Relaxed structures: CaCd2Sb2

Hydrostatic pressure was applied to CaCd2Sb2. The atoms and the lattice relaxed at each pressure.

CaCd2Sb2 (P-3m1), relaxed in r2SCAN (our DFT code):
{"group": "P-3m1", "cell": {"a": 4.681, "c": 7.626}, "sites": [["Ca", "1a", 0, 0, 0], ["Cd", "2d", "1/3", "2/3", 0.3699], ["Sb", "2d", "1/3", "2/3", 0.7619]]}

CaCd2Sb2 (P-3m1), relaxed in BEEF-vdW (VASP):
{"group": "P-3m1", "cell": {"a": 4.76, "c": 7.715}, "sites": [["Ca", "1a", 0, 0, 0], ["Cd", "2d", "1/3", "2/3", 0.3712], ["Sb", "2d", "1/3", "2/3", 0.7655]]}

CaCd2Sb2 (P-3m1), relaxed in vdW-DF-cx (SIESTA):
{"group": "P-3m1", "cell": {"a": 4.669, "c": 7.51}, "sites": [["Ca", "1a", 0, 0, 0], ["Cd", "2d", "1/3", "2/3", 0.3715], ["Sb", "2d", "1/3", "2/3", 0.7676]]}

CaCd2Sb2 (P-3m1), at 2 GPa, relaxed in r2SCAN (our DFT code):
{"group": "P-3m1", "cell": {"a": 4.625, "c": 7.495}, "sites": [["Ca", "1a", 0, 0, 0], ["Cd", "2d", "1/3", "2/3", 0.3704], ["Sb", "2d", "1/3", "2/3", 0.7649]]}

CaCd2Sb2 (P-3m1), at 2 GPa, relaxed in PBEsol (our DFT code):
{"group": "P-3m1", "cell": {"a": 4.582, "c": 7.355}, "sites": [["Ca", "1a", 0, 0, 0], ["Cd", "2d", "1/3", "2/3", 0.3704], ["Sb", "2d", "1/3", "2/3", 0.7683]]}

CaCd2Sb2 (P-3m1), at 2 GPa, relaxed in BEEF-vdW (VASP):
{"group": "P-3m1", "cell": {"a": 4.693, "c": 7.56}, "sites": [["Ca", "1a", 0, 0, 0], ["Cd", "2d", "1/3", "2/3", 0.3715], ["Sb", "2d", "1/3", "2/3", 0.7688]]}

CaCd2Sb2 (P-3m1), at 2 GPa, relaxed in vdW-DF-cx (SIESTA):
{"group": "P-3m1", "cell": {"a": 4.612, "c": 7.383}, "sites": [["Ca", "1a", 0, 0, 0], ["Cd", "2d", "1/3", "2/3", 0.3716], ["Sb", "2d", "1/3", "2/3", 0.7704]]}

CaCd2Sb2 (P-3m1), at 4 GPa, relaxed in r2SCAN (our DFT code):
{"group": "P-3m1", "cell": {"a": 4.578, "c": 7.386}, "sites": [["Ca", "1a", 0, 0, 0], ["Cd", "2d", "1/3", "2/3", 0.3707], ["Sb", "2d", "1/3", "2/3", 0.7674]]}

CaCd2Sb2 (P-3m1), at 4 GPa, relaxed in PBEsol (our DFT code):
{"group": "P-3m1", "cell": {"a": 4.536, "c": 7.248}, "sites": [["Ca", "1a", 0, 0, 0], ["Cd", "2d", "1/3", "2/3", 0.3706], ["Sb", "2d", "1/3", "2/3", 0.771]]}

CaCd2Sb2 (P-3m1), at 4 GPa, relaxed in BEEF-vdW (VASP):
{"group": "P-3m1", "cell": {"a": 4.638, "c": 7.434}, "sites": [["Ca", "1a", 0, 0, 0], ["Cd", "2d", "1/3", "2/3", 0.3717], ["Sb", "2d", "1/3", "2/3", 0.7716]]}

CaCd2Sb2 (P-3m1), at 4 GPa, relaxed in vdW-DF-cx (SIESTA):
{"group": "P-3m1", "cell": {"a": 4.565, "c": 7.286}, "sites": [["Ca", "1a", 0, 0, 0], ["Cd", "2d", "1/3", "2/3", 0.3718], ["Sb", "2d", "1/3", "2/3", 0.7728]]}

CaCd2Sb2 (P-3m1), at 6 GPa, relaxed in r2SCAN (our DFT code):
{"group": "P-3m1", "cell": {"a": 4.536, "c": 7.293}, "sites": [["Ca", "1a", 0, 0, 0], ["Cd", "2d", "1/3", "2/3", 0.371], ["Sb", "2d", "1/3", "2/3", 0.7696]]}

CaCd2Sb2 (P-3m1), at 6 GPa, relaxed in PBEsol (our DFT code):
{"group": "P-3m1", "cell": {"a": 4.497, "c": 7.155}, "sites": [["Ca", "1a", 0, 0, 0], ["Cd", "2d", "1/3", "2/3", 0.3707], ["Sb", "2d", "1/3", "2/3", 0.7733]]}

CaCd2Sb2 (P-3m1), at 6 GPa, relaxed in BEEF-vdW (VASP):
{"group": "P-3m1", "cell": {"a": 4.591, "c": 7.326}, "sites": [["Ca", "1a", 0, 0, 0], ["Cd", "2d", "1/3", "2/3", 0.3717], ["Sb", "2d", "1/3", "2/3", 0.7741]]}

CaCd2Sb2 (P-3m1), at 6 GPa, relaxed in vdW-DF-cx (SIESTA):
{"group": "P-3m1", "cell": {"a": 4.521, "c": 7.204}, "sites": [["Ca", "1a", 0, 0, 0], ["Cd", "2d", "1/3", "2/3", 0.3725], ["Sb", "2d", "1/3", "2/3", 0.7751]]}

CaCd2Sb2 (P-3m1), at 8 GPa, relaxed in r2SCAN (our DFT code):
{"group": "P-3m1", "cell": {"a": 4.5, "c": 7.211}, "sites": [["Ca", "1a", 0, 0, 0], ["Cd", "2d", "1/3", "2/3", 0.3712], ["Sb", "2d", "1/3", "2/3", 0.7715]]}

CaCd2Sb2 (P-3m1), at 8 GPa, relaxed in PBEsol (our DFT code):
{"group": "P-3m1", "cell": {"a": 4.462, "c": 7.074}, "sites": [["Ca", "1a", 0, 0, 0], ["Cd", "2d", "1/3", "2/3", 0.3708], ["Sb", "2d", "1/3", "2/3", 0.7753]]}

CaCd2Sb2 (P-3m1), at 8 GPa, relaxed in BEEF-vdW (VASP):
{"group": "P-3m1", "cell": {"a": 4.55, "c": 7.233}, "sites": [["Ca", "1a", 0, 0, 0], ["Cd", "2d", "1/3", "2/3", 0.3718], ["Sb", "2d", "1/3", "2/3", 0.7762]]}

CaCd2Sb2 (P-3m1), at 8 GPa, relaxed in vdW-DF-cx (SIESTA):
{"group": "P-3m1", "cell": {"a": 4.488, "c": 7.121}, "sites": [["Ca", "1a", 0, 0, 0], ["Cd", "2d", "1/3", "2/3", 0.3717], ["Sb", "2d", "1/3", "2/3", 0.7767]]}
